Relaxed structures: TiPdSi2

Films of TiPdSi2 with (100) faces were cut to different thicknesses. Each has the bulk's composition, and bare surfaces. Indices refer to the conventional cell of the ordered crystal (Pmn21). The in-plane lattice was held at the bulk's, and all atoms relaxed.

The (100) surface of TiPdSi2 (Pmn21), 3.9 Å film, relaxed in PBE (VASP):
8
Lattice="5.8655 0 0 0 5.0823 0 0 0 14.9594" pbc="T T F"
Si 2.425 0.602 6.307
Pd 2.439 3.215 6.299
Si 4.517 1.919 6.618
Ti 5.129 4.429 6.911
Ti 0.736 1.887 8.048
Si 1.349 4.46 8.342
Pd 3.427 0.674 8.66
Si 3.44 3.143 8.652

The (100) surface of TiPdSi2 (Pmn21), 5.9 Å film, relaxed in PBE (VASP):
12
Lattice="5.8655 0 0 0 5.0823 0 0 0 16.9187" pbc="T T F"
Si 1.818 0.652 6.376
Si 4.603 1.885 6.383
Pd 2.384 3.151 6.58
Ti 5.394 4.424 6.776
Pd 3.484 0.738 8.459
Ti 0.479 1.878 8.459
Si 3.959 3.194 8.459
Si 1.39 4.46 8.459
Ti 5.394 4.424 10.143
Pd 2.384 3.151 10.339
Si 1.818 0.652 10.543
Si 4.603 1.885 10.535

The (100) surface of TiPdSi2 (Pmn21), 7.8 Å film, relaxed in PBE (VASP):
16
Lattice="5.8655 0 0 0 5.0823 0 0 0 18.878" pbc="T T F"
Si 1.805 0.661 6.409
Si 4.657 1.902 6.379
Pd 2.401 3.145 6.596
Ti 5.402 4.453 6.742
Pd 3.488 0.713 8.426
Si 3.981 3.234 8.44
Ti 0.48 1.838 8.519
Si 1.339 4.383 8.477
Si 1.884 0.692 10.438
Si 4.526 1.842 10.401
Ti 5.385 4.379 10.359
Pd 2.377 3.254 10.452
Ti 0.464 1.912 12.136
Pd 3.465 0.604 12.282
Si 4.061 3.203 12.469
Si 1.209 4.443 12.499
